Monoclinic Si2STe2Se from first principles

Si2STe2Se was modelled from Si2SSe3 (Cm) by replacing 66.7% of the Se by Te in an ordered pattern.

How was it computed?
Structure relaxed by r2SCAN+D3(BJ) in our DFT code. Also run on that structure: G0W0@r2SCAN (VASP).

Computing times, on virtual CPUs of a shared AMD EPYC server
Method | k-points | One run
r2SCAN+D3(BJ) (our DFT code) | 5×5×5 | 62 s on 1 CPU
r2SCAN+D3(BJ) (VASP) | 5×5×5 | not given
r2SCAN+rVV10 (our DFT code) | 5×5×5 | 47 s on 1 CPU
HSE06+D3 (VASP) | 3×3×3 | not given
HSE12s (VASP) | 3×3×3 | not given
G0W0@r2SCAN (VASP) | 4×4×4 | not given
evGW0@r2SCAN (VASP) | 2×2×2 | not given
One run is the wall time to compute the 6-atom cell from scratch, at fixed geometry with those k-points, plus any analysis of its bands, orbitals and charges, which differs between methods. Semilocal runs correct the energies, forces and stresses of HSE06+D3 (VASP) for a coarse k-mesh, and a single run's time leaves them out.

The G0W0@r2SCAN gap is rough, as its basis and k-mesh aren't fully converged. Spin-orbit coupling is left out of the properties listed below, though the crystal holds Te. The formation energy's elemental references include the S8 molecule.

Where are the atoms?
The crystal is monoclinic (Cm). Its primitive cell in extended XYZ format, in Å:
6
Lattice="5.9059 -2.9957 -0.0582 5.9059 2.9957 -0.0582 -3.0104 0 5.3258" pbc="T T T"
Si 5.936 -1.522 -0.039
Si 5.936 1.522 -0.039
S 0.438 0 1.532
Te 8.432 0 3.249
Te 4.063 0 0.629
Se 4.594 0 4.882

What does the calculation predict?
Property | Method and value
Band gap (eV) | r2SCAN+D3(BJ) gives 1.28, G0W0@r2SCAN gives 2.37
Formation energy (eV/atom) | r2SCAN+D3(BJ) gives −0.332
Volume per atom (Å³) | r2SCAN+D3(BJ) gives 31.23
Harmonic-mean electron mass (m_e) | r2SCAN+D3(BJ) gives 0.542

In r2SCAN+D3(BJ) the gap is direct; the valence edge is mainly Te p; the conduction edge is mainly Te p and Si s. The self-consistent evGW0@r2SCAN in the program VASP gives a band gap of 2.49 eV. The machine-learned potential PET-OMAD-S+D3(BJ) disagrees on the volume per atom, giving 26.60 Å³. VdW-DF2 in the program VASP disagrees on the volume per atom, giving 34.89 Å³. The cohesive energies that follow leave out zero-point motion and spin-orbit coupling. Auxiliary-field quantum Monte Carlo (AFQMC, in our DFT code with VASP) gives a cohesive energy of 3.65 ± 0.05 eV/atom at the r2SCAN+D3(BJ) geometry, while PBEsol gives 3.89, r2SCAN gives 3.56, Hartree-Fock gives 1.93 and the RPA on Hartree-Fock's orbitals gives 3.24.

What is known of its stability?
At 0 K, r2SCAN+D3(BJ) finds no imaginary vibration at the zone centre, though rVV10 in the program VASP finds almost no stiffness against one strain. Its r2SCAN+D3(BJ) energy of mixing from Si2SSe3 and Si2STe3 in the Cm structure is +6 meV/atom.